Relaxed structures: Sc2InAlO6

In Sc2InAlO6, one Sc atom in 8 (site 1 of 2) was replaced by Mg, Zr or Ce. All runs used one cell of 40 atoms, in which the atoms and the lattice relaxed.

Sc2InAlO6 (R3), relaxed in PBEsol (VASP):
{"group": "R3", "cell": {"a": 5.248, "c": 13.812}, "sites": [["Al", "3a", 0, 0, 0.3504], ["In", "3a", 0, 0, 0.6391], ["O", "9b", 0.0001, 0.6314, 0.0846], ["O", "9b", 0.0633, 0.3724, 0.9216], ["Sc", "3a", 0, 0, 0.1379], ["Sc", "3a", 0, 0, 0.854]]}

Mg substituting for Sc (site 1 of 2) in Sc2InAlO6 (R3), 1 in 8, spin-polarized, relaxed in PBEsol (VASP):
{"group": "R3", "cell": {"a": 10.471, "c": 13.814}, "sites": [["Al", "3a", 0, 0, 0.6495], ["Al", "9b", 0.0012, 0.5014, 0.6502], ["In", "3a", 0, 0, 0.3552], ["In", "9b", 0.1671, 0.8322, 0.6955], ["Mg", "3a", 0, 0, 0.144], ["O", "9b", 0.0003, 0.1846, 0.9152], ["O", "9b", 0.0158, 0.1668, 0.5828], ["O", "9b", 0.0179, 0.6676, 0.5819], ["O", "9b", 0.0315, 0.3456, 0.0786], ["O", "9b", 0.0327, 0.8458, 0.0777], ["O", "9b", 0.1474, 0.1352, 0.7456], ["O", "9b", 0.1552, 0.6861, 0.0783], ["O", "9b", 0.1692, 0.0218, 0.2485], ["Sc", "3a", 0, 0, 0.8625], ["Sc", "9b", 0.0019, 0.5011, 0.147], ["Sc", "9b", 0.0063, 0.5028, 0.8615]]}

Zr substituting for Sc (site 1 of 2) in Sc2InAlO6 (R3), 1 in 8, relaxed in PBEsol (VASP):
{"group": "R3", "cell": {"a": 10.576, "c": 13.761}, "sites": [["Al", "3a", 0, 0, 0.6488], ["Al", "9b", 0.0011, 0.4999, 0.6486], ["In", "3a", 0, 0, 0.3843], ["In", "9b", 0.1666, 0.8327, 0.6948], ["O", "9b", 0.0192, 0.1657, 0.5794], ["O", "9b", 0.0199, 0.6668, 0.5817], ["O", "9b", 0.0308, 0.851, 0.0786], ["O", "9b", 0.0327, 0.3466, 0.077], ["O", "9b", 0.1414, 0.6875, 0.0778], ["O", "9b", 0.1455, 0.1343, 0.7436], ["O", "9b", 0.1502, 0.483, 0.5816], ["O", "9b", 0.1716, 0.0185, 0.246], ["Sc", "3a", 0, 0, 0.8624], ["Sc", "9b", 0.1677, 0.8298, 0.1955], ["Sc", "9b", 0.1681, 0.8316, 0.4783], ["Zr", "3a", 0, 0, 0.1561]]}

Ce substituting for Sc (site 1 of 2) in Sc2InAlO6 (R3), 1 in 8, spin-polarized, relaxed in PBEsol (VASP):
{"group": "R3", "cell": {"a": 10.618, "c": 13.881}, "sites": [["Al", "3a", 0, 0, 0.6499], ["Al", "9b", 0.1665, 0.8307, 0.9827], ["Ce", "3a", 0, 0, 0.1323], ["In", "3a", 0, 0, 0.3586], ["In", "9b", 0.0063, 0.5018, 0.3598], ["O", "9b", 0.016, 0.6668, 0.5803], ["O", "9b", 0.0208, 0.1663, 0.5825], ["O", "9b", 0.0305, 0.344, 0.0813], ["O", "9b", 0.0325, 0.8242, 0.0771], ["O", "9b", 0.1477, 0.1318, 0.7444], ["O", "9b", 0.1534, 0.4859, 0.5863], ["O", "9b", 0.1585, 0.6832, 0.0793], ["O", "9b", 0.1715, 0.0135, 0.2513], ["Sc", "3a", 0, 0, 0.8605], ["Sc", "9b", 0.0001, 0.5011, 0.1453], ["Sc", "9b", 0.1704, 0.8288, 0.1959]]}
